Relaxed structures: In5P2As3

Biaxial strain was applied to In5P2As3 in the (11-20) plane. Positive strain is tensile. Indices refer to the conventional cell of the ordered crystal (R3m). On the cubic axes of the simpler crystal in which P and As aren't told apart, (11-20) is of the type {110}. The atoms and the rest of the lattice relaxed, so that the only stress is the imposed one.

In5P2As3 (R3m), -1.5% biaxial strain in the (11-20) plane, relaxed in PBEsol (VASP):
{"group": "Cm", "cell": {"a": 7.248, "b": 4.297, "c": 17.241, "beta": 98.06}, "sites": [["As", "2a", 0.002, 0, 0.9999], ["As", "2a", 0.202, 0, 0.6021], ["As", "2a", 0.3013, 0.5, 0.3977], ["In", "2a", 0.0492, 0, 0.1528], ["In", "2a", 0.1482, 0.5, 0.9482], ["In", "2a", 0.25, 0, 0.7551], ["In", "2a", 0.3481, 0.5, 0.5504], ["In", "2a", 0.4473, 0, 0.3459], ["P", "2a", 0.1013, 0.5, 0.8001], ["P", "2a", 0.4005, 0, 0.1978]]}

In5P2As3 (R3m), -0.75% biaxial strain in the (11-20) plane, relaxed in PBEsol (VASP):
{"group": "Cm", "cell": {"a": 7.303, "b": 4.273, "c": 17.372, "beta": 98.06}, "sites": [["As", "2a", 0.0011, 0, 0.0001], ["As", "2a", 0.2013, 0, 0.6023], ["As", "2a", 0.3004, 0.5, 0.398], ["In", "2a", 0.0501, 0, 0.1525], ["In", "2a", 0.1488, 0.5, 0.948], ["In", "2a", 0.2508, 0, 0.7548], ["In", "2a", 0.3489, 0.5, 0.5502], ["In", "2a", 0.4479, 0, 0.3457], ["P", "2a", 0.1007, 0.5, 0.8004], ["P", "2a", 0.4, 0, 0.1981]]}

In5P2As3 (R3m), +0.75% biaxial strain in the (11-20) plane, relaxed in PBEsol (VASP):
{"group": "Cm", "cell": {"a": 7.413, "b": 4.225, "c": 17.635, "beta": 98.06}, "sites": [["As", "2a", 0.2003, 0, 0.6026], ["As", "2a", 0.2985, 0.5, 0.3984], ["As", "2a", 0.4994, 0.5, 0.0005], ["In", "2a", 0.0512, 0, 0.1521], ["In", "2a", 0.1499, 0.5, 0.9475], ["In", "2a", 0.2522, 0, 0.7543], ["In", "2a", 0.3509, 0.5, 0.5497], ["In", "2a", 0.449, 0, 0.3453], ["P", "2a", 0.0998, 0.5, 0.8008], ["P", "2a", 0.3988, 0, 0.1986]]}

In5P2As3 (R3m), +1.5% biaxial strain in the (11-20) plane, relaxed in PBEsol (VASP):
{"group": "Cm", "cell": {"a": 7.469, "b": 4.204, "c": 17.766, "beta": 98.06}, "sites": [["As", "2a", 0.1998, 0, 0.6028], ["As", "2a", 0.2977, 0.5, 0.3985], ["As", "2a", 0.4988, 0.5, 0.0007], ["In", "2a", 0.0516, 0, 0.1519], ["In", "2a", 0.1505, 0.5, 0.9473], ["In", "2a", 0.2529, 0, 0.7541], ["In", "2a", 0.3516, 0.5, 0.5496], ["In", "2a", 0.4494, 0, 0.3452], ["P", "2a", 0.0995, 0.5, 0.8011], ["P", "2a", 0.3982, 0, 0.1989]]}

In5P2As3 (R3m), +1.5% biaxial strain in the (11-20) plane, other dimensions held, relaxed in PBEsol (VASP):
{"group": "Cm", "cell": {"a": 7.469, "b": 4.248, "c": 17.766, "beta": 98.06}, "sites": [["As", "2a", 0.0007, 0, 0.9995], ["As", "2a", 0.2016, 0, 0.6017], ["As", "2a", 0.2998, 0.5, 0.3974], ["In", "2a", 0.0509, 0.5, 0.6547], ["In", "2a", 0.149, 0, 0.4503], ["In", "2a", 0.2477, 0.5, 0.2457], ["In", "2a", 0.3501, 0, 0.0525], ["In", "2a", 0.4488, 0.5, 0.8479], ["P", "2a", 0.1013, 0.5, 0.8012], ["P", "2a", 0.4001, 0, 0.1991]]}
